Computed properties of Mn6InSnC2 (P4/mmm)

Mn6InSnC2 was modelled from Mn6GaSnC2 (P4/mmm; itself made from Mn3SnC by substitution) by replacing Ga by In.

Method
The geometry is from PBEsol (VASP, 520 eV cutoff) under symmetry constraints. Single-point runs followed with rSCAN (VASP). Values from the machine-learned potential SevenNet-0 follow a separate relaxation.

Computing times, on virtual CPUs of a shared server
Method | k-points | One run
PBEsol (VASP) | 6×6×8 | 3.5 min on 12 CPUs
rSCAN (VASP) | 6×6×8 | 8.3 min on 6 CPUs
SevenNet-0 | n/a | under 1 s on 1 CPU
One run is the wall time to compute the 10-atom cell from scratch, at fixed geometry with those k-points, plus any analysis of its bands, orbitals and charges, which differs between methods.

The density of states is a broadened average over interpolated bands, and can be 20% or more from the value at the Fermi level itself. The formation energy's elemental references include diamond-cubic C and antiferromagnetic fcc Mn. The spins were started parallel, and another order may lie lower.

Structure
The crystal is tetragonal (P4/mmm). Its primitive cell in JSON:
{"lattice_angstrom": [[5.4454, 0.0, 0.0], [0.0, 5.4454, 0.0], [0.0, 0.0, 3.8517]], "species": ["C", "C", "Mn", "Mn", "Mn", "Mn", "Mn", "Mn", "In", "Sn"], "fractional": [[0.5, 0.0, 0.5], [0.0, 0.5, 0.5], [0.5, 0.0, 0.0], [0.7521, 0.7521, 0.5], [0.7521, 0.2479, 0.5], [0.0, 0.5, 0.0], [0.2479, 0.2479, 0.5], [0.2479, 0.7521, 0.5], [0.5, 0.5, 0.0], [0.0, 0.0, 0.0]]}

Properties
Formation energy (eV/atom): PBEsol gives −0.084, SevenNet-0 gives −0.046
Spin moment per atom (μB): PBEsol gives 0.74, rSCAN gives 1.67
Volume per atom (Å³): PBEsol gives 11.42, SevenNet-0 gives 12.04
Bulk modulus (GPa): SevenNet-0 gives 169
Density of states at E_F (states/eV per atom): PBEsol gives 0.79, rSCAN gives 0.66

It has no band gap in PBEsol, and the states at the Fermi level are mainly Mn d.

Stability
At 0 K, SevenNet-0 finds no imaginary vibration in a supercell of 80 atoms.